Relaxed structures: CuGeP2

The Cu and Ge atoms of CuGeP2 were arranged in different patterns on the sites that they share. All patterns used one cell of 16 atoms with 8 of these sites, and the atoms and the lattice relaxed.

CuGeP2 (Fdd2), relaxed in r2SCAN (VASP):
{"group": "Fdd2", "cell": {"a": 7.518, "b": 7.526, "c": 10.493}, "sites": [["Cu", "8a", 0, 0, 0.2499], ["Ge", "8a", 0, 0, 0.7499], ["P", "16b", 0.0073, 0.2573, 0.6251]]}

CuGeP2 (Fdd2), relaxed in PBEsol (GPAW):
{"group": "Fdd2", "cell": {"a": 7.506, "b": 7.517, "c": 10.514}, "sites": [["Cu", "8a", 0, 0, 0.2499], ["Ge", "8a", 0, 0, 0.7499], ["P", "16b", 0.0088, 0.2589, 0.6251]]}

CuGeP2 (Pmm2), relaxed in r2SCAN (VASP):
{"group": "Pmm2", "cell": {"a": 3.621, "b": 3.624, "c": 5.626}, "sites": [["Cu", "1d", 0.5, 0.5, 0.5001], ["Ge", "1a", 0, 0, 0], ["P", "1b", 0, 0.5, 0.2591], ["P", "1c", 0.5, 0, 0.7408]]}

CuGeP2 (started in Pmm2), relaxed in PBEsol (GPAW):
{"group": "P-4m2", "cell": {"a": 3.62, "c": 5.626}, "sites": [["Cu", "1c", 0.5, 0.5, 0.5], ["Ge", "1a", 0, 0, 0], ["P", "2g", 0, 0.5, 0.7383]]}

CuGeP2 (Ama2), relaxed in PBEsol (GPAW):
{"group": "Ama2", "cell": {"a": 7.445, "b": 7.577, "c": 10.504}, "sites": [["Cu", "4a", 0, 0, 0.9979], ["Cu", "4b", 0.25, 0.251, 0.7484], ["Ge", "4a", 0, 0, 0.5065], ["Ge", "4b", 0.25, 0.2696, 0.2516], ["P", "4b", 0.25, 0.0203, 0.8798], ["P", "4b", 0.25, 0.4987, 0.8672], ["P", "8c", 0.0062, 0.2595, 0.6243]]}

CuGeP2 (Cm), relaxed in r2SCAN (VASP):
{"group": "Cm", "cell": {"a": 6.384, "b": 3.677, "c": 6.673, "beta": 108.61}, "sites": [["Cu", "2a", 0.0031, 0, 0.0079], ["Ge", "2a", 0.4931, 0, 0.4798], ["P", "2a", 0.3727, 0, 0.1179], ["P", "2a", 0.3811, 0.5, 0.6444]]}

CuGeP2 (Cm), relaxed in PBEsol (GPAW):
{"group": "Cm", "cell": {"a": 6.381, "b": 3.675, "c": 6.666, "beta": 108.61}, "sites": [["Cu", "2a", 0.0028, 0, 0.0076], ["Ge", "2a", 0.4934, 0, 0.4798], ["P", "2a", 0.3716, 0, 0.1154], ["P", "2a", 0.3823, 0.5, 0.6473]]}
